Relaxed structures: CoSi

The crystal structure of CoSi was changed from P213 to CsCl type, zinc blende or rocksalt. The composition was held, and the atoms and the lattice relaxed within each structure's symmetry.

CoSi (F-43m), unstable to distortion according to a learned potential, relaxed in PBE (VASP):
{"group": "F-43m", "cell": {"a": 5.086}, "sites": [["Co", "4a", 0, 0, 0], ["Si", "4d", 0.25, 0.25, 0.75]]}

CoSi (Fm-3m), unstable to distortion according to a learned potential, relaxed in PBE (VASP):
{"group": "Fm-3m", "cell": {"a": 4.661}, "sites": [["Co", "4a", 0, 0, 0], ["Si", "4b", 0, 0, 0.5]]}
